Relaxed structures: InAl2NAs2

Hydrostatic pressure was applied to InAl2NAs2. The atoms and the lattice relaxed at each pressure.

InAl2NAs2 (Cm), relaxed in r2SCAN-L (VASP):
{"group": "Cm", "cell": {"a": 12.688, "b": 3.736, "c": 5.335, "beta": 113.3}, "sites": [["Al", "2a", 0.0271, 0, 0.9857], ["Al", "2a", 0.1607, 0.5, 0.7252], ["As", "2a", 0.0156, 0.5, 0.258], ["As", "2a", 0.3321, 0.5, 0.6244], ["In", "2a", 0.311, 0, 0.2734], ["N", "2a", 0.1534, 0, 0.8833]]}

InAl2NAs2 (Cm), at 4 GPa, relaxed in r2SCAN (our DFT code):
{"group": "Cm", "cell": {"a": 12.535, "b": 3.691, "c": 5.238, "beta": 113.21}, "sites": [["Al", "2a", 0.0264, 0, 0.9839], ["Al", "2a", 0.161, 0.5, 0.7282], ["As", "2a", 0.0154, 0.5, 0.2593], ["As", "2a", 0.3316, 0.5, 0.6234], ["In", "2a", 0.3114, 0, 0.2721], ["N", "2a", 0.1541, 0, 0.8831]]}

InAl2NAs2 (Cm), at 4 GPa, relaxed in PBEsol (our DFT code):
{"group": "Cm", "cell": {"a": 12.541, "b": 3.663, "c": 5.233, "beta": 113.29}, "sites": [["Al", "2a", 0.0267, 0, 0.9821], ["Al", "2a", 0.1609, 0.5, 0.7315], ["As", "2a", 0.0155, 0.5, 0.2613], ["As", "2a", 0.3312, 0.5, 0.6241], ["In", "2a", 0.3112, 0, 0.2689], ["N", "2a", 0.1546, 0, 0.8821]]}

InAl2NAs2 (Cm), at 4 GPa, relaxed in r2SCAN+SOC (our DFT code):
{"group": "Cm", "cell": {"a": 12.534, "b": 3.691, "c": 5.237, "beta": 113.21}, "sites": [["Al", "2a", 0.0264, 0, 0.9839], ["Al", "2a", 0.161, 0.5, 0.7282], ["As", "2a", 0.0153, 0.5, 0.2592], ["As", "2a", 0.3316, 0.5, 0.6232], ["In", "2a", 0.3114, 0, 0.2723], ["N", "2a", 0.1541, 0, 0.8831]]}

InAl2NAs2 (Cm), at 4 GPa, relaxed in HSE06 (our DFT code):
{"group": "Cm", "cell": {"a": 12.527, "b": 3.691, "c": 5.228, "beta": 113.17}, "sites": [["Al", "2a", 0.0267, 0, 0.9835], ["Al", "2a", 0.161, 0.5, 0.729], ["As", "2a", 0.015, 0.5, 0.2591], ["As", "2a", 0.3316, 0.5, 0.6227], ["In", "2a", 0.311, 0, 0.2716], ["N", "2a", 0.1546, 0, 0.8841]]}

InAl2NAs2 (Cm), at 4 GPa, relaxed in LDA (CP2K):
{"group": "Cm", "cell": {"a": 12.453, "b": 3.643, "c": 5.194, "beta": 113.32}, "sites": [["Al", "2a", 0.0268, 0, 0.9829], ["Al", "2a", 0.1608, 0.5, 0.7305], ["As", "2a", 0.0156, 0.5, 0.26], ["As", "2a", 0.3314, 0.5, 0.6251], ["In", "2a", 0.3114, 0, 0.27], ["N", "2a", 0.154, 0, 0.8816]]}

InAl2NAs2 (Cm), at 8 GPa, relaxed in r2SCAN (our DFT code):
{"group": "Cm", "cell": {"a": 12.411, "b": 3.647, "c": 5.162, "beta": 113.02}, "sites": [["Al", "2a", 0.026, 0, 0.9827], ["Al", "2a", 0.161, 0.5, 0.7298], ["As", "2a", 0.0158, 0.5, 0.261], ["As", "2a", 0.3316, 0.5, 0.6248], ["In", "2a", 0.3114, 0, 0.2702], ["N", "2a", 0.1542, 0, 0.8814]]}

InAl2NAs2 (Cm), at 8 GPa, relaxed in PBEsol (our DFT code):
{"group": "Cm", "cell": {"a": 12.432, "b": 3.613, "c": 5.149, "beta": 113.04}, "sites": [["Al", "2a", 0.0261, 0, 0.9802], ["Al", "2a", 0.1609, 0.5, 0.733], ["As", "2a", 0.016, 0.5, 0.2637], ["As", "2a", 0.3311, 0.5, 0.6262], ["In", "2a", 0.3113, 0, 0.2662], ["N", "2a", 0.1546, 0, 0.8807]]}

InAl2NAs2 (Cm), at 8 GPa, relaxed in r2SCAN+SOC (our DFT code):
{"group": "Cm", "cell": {"a": 12.41, "b": 3.647, "c": 5.161, "beta": 113.03}, "sites": [["Al", "2a", 0.339, 0, 0.2702], ["Al", "2a", 0.474, 0.5, 0.0173], ["As", "2a", 0.1684, 0, 0.3753], ["As", "2a", 0.4842, 0, 0.7391], ["In", "2a", 0.1886, 0.5, 0.7297], ["N", "2a", 0.3458, 0.5, 0.1185]]}

InAl2NAs2 (Cm), at 8 GPa, relaxed in HSE06 (our DFT code):
{"group": "Cm", "cell": {"a": 12.403, "b": 3.65, "c": 5.149, "beta": 112.96}, "sites": [["Al", "2a", 0.0262, 0, 0.9824], ["Al", "2a", 0.161, 0.5, 0.7307], ["As", "2a", 0.0154, 0.5, 0.2607], ["As", "2a", 0.3316, 0.5, 0.6243], ["In", "2a", 0.3109, 0, 0.2697], ["N", "2a", 0.1547, 0, 0.8822]]}

InAl2NAs2 (Cm), at 8 GPa, relaxed in LDA (CP2K):
{"group": "Cm", "cell": {"a": 12.346, "b": 3.592, "c": 5.119, "beta": 113.11}, "sites": [["Al", "2a", 0.0264, 0, 0.9813], ["Al", "2a", 0.1608, 0.5, 0.7319], ["As", "2a", 0.0162, 0.5, 0.2622], ["As", "2a", 0.3313, 0.5, 0.6273], ["In", "2a", 0.3114, 0, 0.2673], ["N", "2a", 0.1539, 0, 0.88]]}

InAl2NAs2 (Cm), at 12 GPa, relaxed in r2SCAN (our DFT code):
{"group": "Cm", "cell": {"a": 12.312, "b": 3.61, "c": 5.088, "beta": 112.78}, "sites": [["Al", "2a", 0.0256, 0, 0.9815], ["Al", "2a", 0.161, 0.5, 0.7311], ["As", "2a", 0.0161, 0.5, 0.2626], ["As", "2a", 0.3317, 0.5, 0.6265], ["In", "2a", 0.3113, 0, 0.2682], ["N", "2a", 0.1542, 0, 0.88]]}

InAl2NAs2 (Cm), at 12 GPa, relaxed in PBEsol (our DFT code):
{"group": "Cm", "cell": {"a": 12.338, "b": 3.574, "c": 5.067, "beta": 112.72}, "sites": [["Al", "2a", 0.0257, 0, 0.9785], ["Al", "2a", 0.161, 0.5, 0.7344], ["As", "2a", 0.0162, 0.5, 0.2656], ["As", "2a", 0.3312, 0.5, 0.6282], ["In", "2a", 0.3113, 0, 0.2639], ["N", "2a", 0.1547, 0, 0.8795]]}

InAl2NAs2 (Cm), at 12 GPa, relaxed in r2SCAN-L (VASP):
{"group": "Cm", "cell": {"a": 12.306, "b": 3.597, "c": 5.104, "beta": 112.73}, "sites": [["Al", "2a", 0.3391, 0, 0.2695], ["Al", "2a", 0.4744, 0.5, 0.0184], ["As", "2a", 0.168, 0, 0.3713], ["As", "2a", 0.4831, 0, 0.7363], ["In", "2a", 0.1891, 0.5, 0.7329], ["N", "2a", 0.3463, 0.5, 0.1217]]}

InAl2NAs2 (Cm), at 12 GPa, relaxed in r2SCAN+SOC (our DFT code):
{"group": "Cm", "cell": {"a": 12.307, "b": 3.61, "c": 5.089, "beta": 112.8}, "sites": [["Al", "2a", 0.0256, 0, 0.9815], ["Al", "2a", 0.161, 0.5, 0.7313], ["As", "2a", 0.0162, 0.5, 0.2626], ["As", "2a", 0.3316, 0.5, 0.6262], ["In", "2a", 0.3114, 0, 0.2683], ["N", "2a", 0.1542, 0, 0.88]]}

InAl2NAs2 (Cm), at 12 GPa, relaxed in HSE06 (our DFT code):
{"group": "Cm", "cell": {"a": 12.3, "b": 3.615, "c": 5.071, "beta": 112.69}, "sites": [["Al", "2a", 0.0259, 0, 0.9811], ["Al", "2a", 0.161, 0.5, 0.7323], ["As", "2a", 0.0158, 0.5, 0.2623], ["As", "2a", 0.3317, 0.5, 0.6258], ["In", "2a", 0.3108, 0, 0.2678], ["N", "2a", 0.1548, 0, 0.8806]]}

InAl2NAs2 (Cm), at 12 GPa, relaxed in LDA (CP2K):
{"group": "Cm", "cell": {"a": 12.255, "b": 3.551, "c": 5.044, "beta": 112.83}, "sites": [["Al", "2a", 0.3392, 0, 0.2669], ["Al", "2a", 0.474, 0.5, 0.0203], ["As", "2a", 0.1687, 0, 0.3706], ["As", "2a", 0.4834, 0, 0.7358], ["In", "2a", 0.1886, 0.5, 0.7351], ["N", "2a", 0.3461, 0.5, 0.1213]]}
